Crystal record: BeZnSTe (Cm)

The starting structure is that of ZnS (F-43m), with 1/2 of the S replaced by Te and 1/2 of the Zn replaced by Be in one ordered arrangement.

How was it computed?
The geometry is from PBEsol (GPAW, 500 eV cutoff) under symmetry constraints. Single-point runs followed with the hybrid HSE06@PBE (GPAW) and GLLB-SC (GPAW). Values from the machine-learned potential PET-OMat-S follow a separate relaxation.

Computing times, on virtual CPUs of a shared server
Method | k-points | One run
PBEsol (GPAW) | 7×7×4 | 3 min on 2 CPUs
GLLB-SC (GPAW) | 7×7×4 | 2.4 min on 2 CPUs
HSE06@PBE (GPAW) | 4×4×2 | 2.8 min on 2 CPUs
PET-OMat-S | n/a | under 1 s on 1 CPU
One run is the wall time to compute the 8-atom cell from scratch, at fixed geometry with those k-points, plus any analysis of its bands, orbitals and charges, which differs between methods.

Spin-orbit coupling is left out of the properties listed below, though the crystal holds Te. The formation energy's elemental references include the S8 molecule.

What does the calculation predict?
Property | Method and value
Band gap (eV) | PBEsol gives 1.63, HSE06@PBE gives 2.49, GLLB-SC gives 2.77
Formation energy (eV/atom) | PBEsol gives −0.605, PET-OMat-S gives −0.611
Volume per atom (Å³) | PBEsol gives 20.32, PET-OMat-S gives 21.15
Bulk modulus (GPa) | PBEsol gives 68, PET-OMat-S gives 60
Harmonic-mean hole mass (m_e) | PBEsol gives 0.31
Shear modulus (GPa) | PBEsol gives 37, PET-OMat-S gives 36

In PBEsol the gap is indirect; the valence edge is mainly Te p.

What is known of its stability?
At 0 K, PBEsol finds no imaginary vibration at the zone centre.

Where are the atoms?
The crystal is monoclinic (Cm). Its primitive cell in fractional coordinates:
a, b, c = 6.59, 6.59, 6.769 Å; α, β, γ = 99.5°, 99.5°, 34.15°
Be 0.5052 0.5052 0.472
Be 0.7652 0.7652 0.2852
S 0.6755 0.6755 0.5276
S 0.9377 0.9377 0.3416
Zn 0.9936 0.9936 0.0338
Zn 0.2321 0.2321 0.7141
Te 0.4394 0.4394 0.7893
Te 0.2013 0.2013 0.0863